Crystal record: Al3GaTi2O10 (Cm)

This crystal was derived from Al2TiO5 (Cmcm) by replacing 25% of the Al by Ga in an ordered pattern.

Method
VASP relaxed the cell in r2SCAN, with PBE PAW potentials (O, Al, Ti_sv, Ga_d), a 520 eV cutoff, Gaussian smearing of 0.02 eV. That geometry also served for the hybrid HSE06 (VASP). A copy was also relaxed with PBEsol (VASP).

Computing times, on virtual CPUs of a shared AMD EPYC server
Method | k-points | One run
r2SCAN (VASP) | 8×8×3 | 3.5 min on 8 CPUs
PBEsol (VASP) | 8×8×3 | 4.6 min on 2 CPUs
r2SCAN-L (VASP) | 8×8×3 | 7.6 min on 2 CPUs
HSE06 (VASP) | 4×4×2 | 20 min on 16 CPUs
One run is the wall time to compute the 16-atom cell from scratch, at fixed geometry with those k-points, plus any analysis of its bands, orbitals and charges, which differs between methods.

Structure
The crystal is monoclinic (Cm). Its primitive cell in POSCAR format:
Al3GaTi2O10
1.0
1.804 -4.7341 -0.0202
1.804 4.7341 0.0202
0 0.0417 9.7511
O Ga Al Ti
10 1 3 2
Direct
0.7604 0.2396 0.2616
0.2379 0.7621 0.7475
0.9551 0.0449 0.6148
0.0422 0.9578 0.3834
0.052 0.948 0.1149
0.9593 0.0407 0.8769
0.6868 0.3132 0.5675
0.3106 0.6894 0.4374
0.307 0.693 0.0694
0.6862 0.3138 0.9254
0.8641 0.1359 0.0552
0.1417 0.8583 0.9408
0.1393 0.8607 0.5572
0.8579 0.1421 0.4452
0.183 0.817 0.256
0.8166 0.1834 0.7469

Properties
Property | r2SCAN | HSE06 | PBEsol
Band gap (eV) | 3.49 | 4.74 | 3.03
Formation energy (eV/atom) | −3.142 | n/a | −2.939
Volume per atom (Å³) | 10.41 | n/a | 10.42
Harmonic-mean electron mass (m_e) | 2.629 | n/a | 2.502

In r2SCAN the gap is indirect; the valence edge is mainly O p; the conduction edge is mainly Ti d.

Stability
At 0 K, the machine-learned potential MACE-MPA-0 finds no imaginary vibration in a supercell of 64 atoms. Its r2SCAN energy of mixing from Al2TiO5 and Ga2TiO5 in the Cmcm structure is +5 meV/atom.